Crystal record: NiCuGe (Amm2)

NiCuGe was built from NiZnGa (Amm2) by replacing Zn by Cu, then replacing Ga by Ge.

Structure relaxed by r2SCAN in a DFT program. Relaxed separately: PBEsol and the machine-learned potential SevenNet-l3i5.

Computing times, on virtual CPUs of a shared AMD EPYC server
Method | k-points | One run
r2SCAN | 9×8×8 | 84 s on 1 CPU
PBEsol | 9×8×8 | 54 s on 1 CPU
r2SCAN (second run) | 9×8×8 | 65 s on 1 CPU
SevenNet-l3i5 | n/a | under 1 s on 1 CPU
One run is the wall time to compute the 6-atom cell from scratch, at fixed geometry with those k-points, plus any analysis of its bands, orbitals and charges, which differs between methods.

A machine-learned potential finds that this structure, once disturbed, distorts and gains at least 30 meV per atom. The properties listed below are for a state with no moment on Ni. The density of states is a broadened average over interpolated bands, and can be 20% or more from the value at the Fermi level itself.

The crystal is orthorhombic (Amm2). Its primitive cell in extended XYZ format, in Å:
6
Lattice="4.0599 0 0 0 2.4821 4.1463 0 -2.4821 4.1463" pbc="T T T"
Ni 0 1.251 4.127
Ni 0 -1.251 4.127
Cu 0 0 6.189
Cu 2.03 0 4.68
Ge 0 0 2.075
Ge 2.03 0 7.865

Property | Method and value
Formation energy (eV/atom) | r2SCAN gives −0.007, PBEsol gives −0.073, SevenNet-l3i5 gives −0.094
Volume per atom (Å³) | r2SCAN gives 13.93, PBEsol gives 13.75, SevenNet-l3i5 gives 14.30
Bulk modulus (GPa) | PBEsol gives 140, SevenNet-l3i5 gives 111
Density of states at E_F (states/eV per atom) | r2SCAN gives 0.51, PBEsol gives 0.53
Shear modulus (GPa) | PBEsol gives 50, SevenNet-l3i5 gives 36
Debye temperature from elasticity (K) | PBEsol gives 351, SevenNet-l3i5 gives 302
Highest phonon at Γ (cm⁻¹) | r2SCAN gives 340, PBEsol gives 345, SevenNet-l3i5 gives 333

It has no band gap in r2SCAN.

At 0 K, r2SCAN finds no imaginary vibration at the zone centre, though SevenNet-l3i5 finds it unstable, with imaginary vibration in a supercell of 48 atoms (down to 45i cm⁻¹).